Computed properties of Hf3SnS8 (I-42m)

This crystal was modelled from Hf3ZrO8 (I-42m; itself made from HfO2 by substitution) by replacing O by S, then replacing Zr by Sn.

Method
We optimised the atoms and lattice with plane-wave PBEsol in VASP, keeping the symmetry. We then ran the hybrid HSE06@PBE (GPAW) on the result. For comparison we relaxed it with the machine-learned potential PET-OMAD-S.

Computing times, on virtual CPUs of a shared server
Method | k-points | One run
PBEsol (VASP) | 6×6×6 | not given
GLLB-SC (GPAW) | 6×6×6 | 4.7 min on 2 CPUs
HSE06@PBE (GPAW) | 3×3×3 | 3 min on 4 CPUs
PET-OMAD-S | n/a | under 1 s on 1 CPU
One run is the wall time to compute the 12-atom cell from scratch, at fixed geometry with those k-points, plus any analysis of its bands, orbitals and charges, which differs between methods.

A machine-learned potential finds that this structure, once disturbed, distorts and gains at least 61 meV per atom. The HSE06@PBE k-mesh misses a band edge, which was reached by a step of 0.22 eV along the PBEsol bands. The formation energy's elemental references include the S8 molecule. In PBEsol, the conduction edge lies off the points of symmetry and was only roughly located, which at times puts the electron mass 10% or more off.

Structure
The crystal is tetragonal (I-42m). Its primitive cell in fractional coordinates:
a, b, c = 7.727, 7.727, 7.727 Å; α, β, γ = 133.27°, 133.27°, 68.22°
S 0.8652 0.8652 0.5286
S 0.8571 0.4607 0
S 0.6634 0.1348 0
S 0.5393 0.5393 0.3965
S 0.3366 0.3366 0.4714
S 0.4607 0.8571 0
S 0.1348 0.6634 0
S 0.1429 0.1429 0.6036
Sn 0 0 0
Hf 0.25 0.75 0.5
Hf 0.5 0.5 0
Hf 0.75 0.25 0.5

Properties
Method | Band gap (eV) | Formation energy (eV/atom) | Volume per atom (Å³) | Harmonic-mean electron mass (m_e)
PBEsol | 0.97 | −1.160 | 20.02 | 0.540
HSE06@PBE | 1.95 | n/a | n/a | n/a
PET-OMAD-S | n/a | −1.158 | 20.06 | n/a

In PBEsol the gap is indirect; the valence edge is mainly S p; the conduction edge is mainly Hf d and S p.

Stability
At 0 K, PET-OMAD-S finds it unstable against strain.